Crystal record: TiMoN2 (R-3m)

The starting structure is that of NbN (Fm-3m), with Nb replaced by equal parts of Ti and Mo in one ordered arrangement.

The geometry is from PBE (VASP, 520 eV cutoff) under symmetry constraints. Values from the machine-learned potential PET-OMat-S follow a separate relaxation.

Computing times, on virtual CPUs of a shared server
Method | k-points | One run
PBE (VASP) | 15×15×15 | 2.6 min on 1 CPU
TPSS (VASP) | 15×15×15 | 8.6 min on 1 CPU
PET-OMat-S | n/a | under 1 s on 1 CPU
One run is the wall time to compute the 4-atom cell from scratch, at fixed geometry with those k-points, plus any analysis of its bands, orbitals and charges, which differs between methods.

A machine-learned potential finds that this structure, once disturbed, distorts and gains at least 44 meV per atom. The density of states is a broadened average over interpolated bands, and can be 20% or more from the value at the Fermi level itself. The Fermi velocity is from interpolated bands, which at times puts it 10 to 20% too low.

The crystal is trigonal (R-3m). Its primitive cell in fractional coordinates:
a, b, c = 3.008, 3.008, 5.32 Å; α, β, γ = 106.42°, 106.42°, 60°
N 0.2451 0.2451 0.7353
N 0.7549 0.7549 0.2647
Ti 0.5 0.5 0.5
Mo 0 0 0

Property | PBE | PET-OMat-S
Formation energy (eV/atom) | −0.950 | −0.981
Volume per atom (Å³) | 9.85 | 9.84
Bulk modulus (GPa) | n/a | 313
Density of states at E_F (states/eV per atom) | 0.56 | n/a
Mean Fermi velocity (10⁵ m/s) | 5.3 | n/a

It has no band gap in PBE, and the states at the Fermi level are mainly Mo d and Ti d.

At 0 K, PET-OMat-S finds it unstable, with imaginary vibration at the zone centre (down to 123i cm⁻¹).